Relaxed structures: BaSnO2S

In BaSnO2S at 10 GPa, every Sn atom was replaced by Si, Ti, Ge or Pb. Each began in the structure of BaSnO2S, and the atoms and the lattice relaxed at 10 GPa within its symmetry.

BaSiO2S (P4/mmm), at 10 GPa, relaxed in PBE:
{"group": "P4/mmm", "cell": {"a": 3.923, "c": 4.41}, "sites": [["Ba", "1d", 0.5, 0.5, 0.5], ["O", "2f", 0, 0.5, 0], ["S", "1b", 0, 0, 0.5], ["Si", "1a", 0, 0, 0]]}

BaTiO2S (P4/mmm), at 10 GPa, relaxed in PBE:
{"group": "P4/mmm", "cell": {"a": 4.033, "c": 4.671}, "sites": [["Ba", "1d", 0.5, 0.5, 0.5], ["O", "2f", 0, 0.5, 0], ["S", "1b", 0, 0, 0.5], ["Ti", "1a", 0, 0, 0]]}

BaGeO2S (P4/mmm), at 10 GPa, relaxed in PBE:
{"group": "P4/mmm", "cell": {"a": 4.038, "c": 4.558}, "sites": [["Ba", "1d", 0.5, 0.5, 0.5], ["Ge", "1a", 0, 0, 0], ["O", "2f", 0, 0.5, 0], ["S", "1b", 0, 0, 0.5]]}

BaPbO2S (P4/mmm), at 10 GPa, relaxed in PBE:
{"group": "P4/mmm", "cell": {"a": 4.296, "c": 4.991}, "sites": [["Ba", "1d", 0.5, 0.5, 0.5], ["O", "2f", 0, 0.5, 0], ["Pb", "1a", 0, 0, 0], ["S", "1b", 0, 0, 0.5]]}
